Relaxed structures: NbNiAs

Films of NbNiAs with (100) faces were cut to different thicknesses. Each has the bulk's composition, and bare surfaces. The in-plane lattice was held at the bulk's, and all atoms relaxed.

The (100) surface of NbNiAs (Pnma), 6.2 Å film, relaxed in r2SCAN:
12
Lattice="3.6979 0 0 0 7.2631 0 0 0 18.7744" pbc="T T F"
As 0.924 0.735 6.473
Ni 2.773 6.673 7.047
Nb 2.773 2.257 7.684
Nb 0.924 5.046 7.917
Ni 0.924 0.588 8.913
As 2.773 6.491 9.293
As 0.924 2.859 9.481
Ni 2.773 4.219 9.861
Nb 2.773 1.415 10.858
Nb 0.924 5.888 11.09
Ni 0.924 3.042 11.727
As 2.773 4.366 12.301

The (100) surface of NbNiAs (Pnma), 6.2 Å film, relaxed in PBEsol:
12
Lattice="3.6936 0 0 0 7.2113 0 0 0 18.7744" pbc="T T F"
As 0.923 0.732 6.497
Ni 2.77 6.631 7.035
Nb 2.77 2.243 7.707
Nb 0.923 5.007 7.938
Ni 0.923 0.577 8.916
As 2.77 6.444 9.285
As 0.923 2.838 9.489
Ni 2.77 4.182 9.858
Nb 2.77 1.402 10.837
Nb 0.923 5.849 11.067
Ni 0.923 3.025 11.739
As 2.77 4.337 12.277

The (100) surface of NbNiAs (Pnma), 9.4 Å film, relaxed in r2SCAN:
18
Lattice="3.6979 0 0 0 7.2631 0 0 0 21.8986" pbc="T T F"
As 0.924 0.945 6.363
Ni 2.773 7.017 6.972
Nb 2.773 2.481 7.717
Nb 0.924 4.837 7.969
Ni 0.924 0.549 8.795
As 2.773 6.366 9.116
As 0.924 2.763 9.604
Ni 2.773 4.176 9.968
Nb 2.773 1.191 10.826
Nb 0.924 6.073 11.073
Ni 0.924 3.087 11.93
As 2.773 4.501 12.294
As 0.924 0.897 12.782
Ni 2.773 6.714 13.103
Nb 2.773 2.426 13.93
Nb 0.924 4.782 14.182
Ni 0.924 0.246 14.927
As 2.773 6.318 15.536

The (100) surface of NbNiAs (Pnma), 9.4 Å film, relaxed in PBEsol:
18
Lattice="3.6936 0 0 0 7.2113 0 0 0 21.8986" pbc="T T F"
As 0.923 0.933 6.411
Ni 2.77 6.927 6.99
Nb 2.77 2.432 7.742
Nb 0.923 4.829 7.999
Ni 0.923 0.541 8.821
As 2.77 6.325 9.15
As 0.923 2.75 9.603
Ni 2.77 4.134 9.98
Nb 2.77 1.201 10.827
Nb 0.923 6.01 11.071
Ni 0.923 3.077 11.919
As 2.77 4.462 12.295
As 0.923 0.887 12.749
Ni 2.77 6.67 13.078
Nb 2.77 2.383 13.9
Nb 0.923 4.779 14.156
Ni 0.923 0.284 14.909
As 2.77 6.278 15.487

The (100) surface of NbNiAs (Pnma), 12.5 Å film, relaxed in r2SCAN:
24
Lattice="3.6979 0 0 0 7.2631 0 0 0 25.0228" pbc="T T F"
As 0.924 0.912 6.347
Ni 2.773 6.977 6.949
Nb 2.773 2.437 7.704
Nb 0.924 4.798 7.949
Ni 0.924 0.518 8.78
As 2.773 6.333 9.092
As 0.924 2.736 9.596
Ni 2.773 4.139 9.95
Nb 2.773 1.158 10.801
Nb 0.924 6.04 11.041
Ni 0.924 3.061 11.944
As 2.773 4.471 12.275
As 0.924 0.839 12.747
Ni 2.773 6.692 13.079
Nb 2.773 2.408 13.982
Nb 0.924 4.79 14.222
Ni 0.924 0.507 15.072
As 2.773 6.367 15.427
As 0.924 2.702 15.931
Ni 2.773 4.15 16.243
Nb 2.773 1.167 17.074
Nb 0.924 6.068 17.318
Ni 0.924 3.346 18.073
As 2.773 4.543 18.675

The (100) surface of NbNiAs (Pnma), 12.5 Å film, relaxed in PBEsol:
24
Lattice="3.6936 0 0 0 7.2113 0 0 0 25.0228" pbc="T T F"
As 0.923 0.894 6.415
Ni 2.77 6.878 6.983
Nb 2.77 2.385 7.745
Nb 0.923 4.802 7.994
Ni 0.923 0.516 8.824
As 2.77 6.299 9.146
As 0.923 2.731 9.607
Ni 2.77 4.103 9.979
Nb 2.77 1.177 10.815
Nb 0.923 5.983 11.056
Ni 0.923 3.057 11.945
As 2.77 4.443 12.295
As 0.923 0.837 12.727
Ni 2.77 6.663 13.078
Nb 2.77 2.377 13.967
Nb 0.923 4.783 14.208
Ni 0.923 0.498 15.043
As 2.77 6.336 15.415
As 0.923 2.693 15.876
Ni 2.77 4.122 16.199
Nb 2.77 1.196 17.028
Nb 0.923 5.991 17.277
Ni 0.923 3.272 18.04
As 2.77 4.5 18.608
